Relaxed structures: MgPt2Zn2Ga2

In MgPt2Zn2Ga2, every Mg atom was replaced by Al, Sc or Ag. Each began in the structure of MgPt2Zn2Ga2, and the atoms and the lattice relaxed within its symmetry.

AlPt2Zn2Ga2 (R-3m), unstable to distortion according to a learned potential, relaxed in PBEsol:
{"group": "R-3m", "cell": {"a": 4.317, "c": 19.873}, "sites": [["Al", "3a", 0, 0, 0], ["Ga", "6c", 0, 0, 0.4034], ["Pt", "6c", 0, 0, 0.2634], ["Zn", "6c", 0, 0, 0.1346]]}

ScPt2Zn2Ga2 (R-3m), relaxed in PBEsol:
{"group": "R-3m", "cell": {"a": 4.338, "c": 20.557}, "sites": [["Ga", "6c", 0, 0, 0.3996], ["Pt", "6c", 0, 0, 0.2594], ["Sc", "3a", 0, 0, 0], ["Zn", "6c", 0, 0, 0.1354]]}

AgPt2Zn2Ga2 (R-3m), relaxed in PBEsol:
{"group": "R-3m", "cell": {"a": 4.306, "c": 20.441}, "sites": [["Ag", "3a", 0, 0, 0], ["Ga", "6c", 0, 0, 0.3956], ["Pt", "6c", 0, 0, 0.2583], ["Zn", "6c", 0, 0, 0.1343]]}

AlPt2Zn2Ga2 (R-3m), held on the lattice of MgPt2Zn2Ga2, relaxed in r2SCAN:
{"group": "R-3m", "cell": {"a": 4.33, "c": 20.54}, "sites": [["Al", "3a", 0, 0, 0], ["Ga", "6c", 0, 0, 0.3994], ["Pt", "6c", 0, 0, 0.2613], ["Zn", "6c", 0, 0, 0.1346]]}

AlPt2Zn2Ga2 (R-3m), held on the lattice of MgPt2Zn2Ga2, relaxed in PBEsol:
{"group": "R-3m", "cell": {"a": 4.321, "c": 20.384}, "sites": [["Al", "3a", 0, 0, 0], ["Ga", "6c", 0, 0, 0.4011], ["Pt", "6c", 0, 0, 0.2622], ["Zn", "6c", 0, 0, 0.1349]]}
